Relaxed structures: Sr2FeNbO6

In Sr2FeNbO6, one Fe atom in 4 was replaced by Ge or Cd. All runs used one cell of 40 atoms, in which the atoms and the lattice relaxed.

Sr2FeNbO6 (Fm-3m), spin-polarized, relaxed in PBEsol (Quantum ESPRESSO) (doubtful):
{"group": "Fm-3m", "cell": {"a": 7.731}, "sites": [["Fe", "4a", 0, 0, 0], ["Nb", "4b", 0, 0, 0.5], ["O", "24e", 0, 0, 0.2447], ["Sr", "8c", 0.25, 0.25, 0.25]]}

Ge substituting for Fe in Sr2FeNbO6 (Fm-3m), 1 in 4, spin-polarized, relaxed in r2SCAN (VASP):
{"group": "Pm-3m", "cell": {"a": 7.931}, "sites": [["Fe", "3c", 0, 0.5, 0.5], ["Ge", "1a", 0, 0, 0], ["Nb", "1b", 0.5, 0.5, 0.5], ["Nb", "3d", 0, 0, 0.5], ["O", "6e", 0, 0, 0.2419], ["O", "6f", 0.2514, 0.5, 0.5], ["O", "12h", 0, 0.2463, 0.5], ["Sr", "8g", 0.2533, 0.2533, 0.2533]]}

Ge substituting for Fe in Sr2FeNbO6 (Fm-3m), 1 in 4, spin-polarized, relaxed in PBEsol (Quantum ESPRESSO) (doubtful):
{"group": "Pm-3m", "cell": {"a": 7.752}, "sites": [["Fe", "3c", 0, 0.5, 0.5], ["Ge", "1a", 0, 0, 0], ["Nb", "1b", 0.5, 0.5, 0.5], ["Nb", "3d", 0, 0, 0.5], ["O", "6e", 0, 0, 0.242], ["O", "6f", 0.2449, 0.5, 0.5], ["O", "12h", 0, 0.2532, 0.5], ["Sr", "8g", 0.2531, 0.2531, 0.2531]]}

Cd substituting for Fe in Sr2FeNbO6 (Fm-3m), 1 in 4, spin-polarized, relaxed in r2SCAN (VASP):
{"group": "Pm-3m", "cell": {"a": 8.024}, "sites": [["Cd", "1a", 0, 0, 0], ["Fe", "3c", 0, 0.5, 0.5], ["Nb", "1b", 0.5, 0.5, 0.5], ["Nb", "3d", 0, 0, 0.5], ["O", "6e", 0, 0, 0.2643], ["O", "6f", 0.2525, 0.5, 0.5], ["O", "12h", 0, 0.2511, 0.5], ["Sr", "8g", 0.2509, 0.2509, 0.2509]]}

Cd substituting for Fe in Sr2FeNbO6 (Fm-3m), 1 in 4, spin-polarized, relaxed in PBEsol (Quantum ESPRESSO):
{"group": "Pm-3m", "cell": {"a": 7.984}, "sites": [["Cd", "1a", 0, 0, 0], ["Fe", "3c", 0, 0.5, 0.5], ["Nb", "1b", 0.5, 0.5, 0.5], ["Nb", "3d", 0, 0, 0.5], ["O", "6e", 0, 0, 0.2645], ["O", "6f", 0.2518, 0.5, 0.5], ["O", "12h", 0, 0.2523, 0.5], ["Sr", "8g", 0.2504, 0.2504, 0.2504]]}
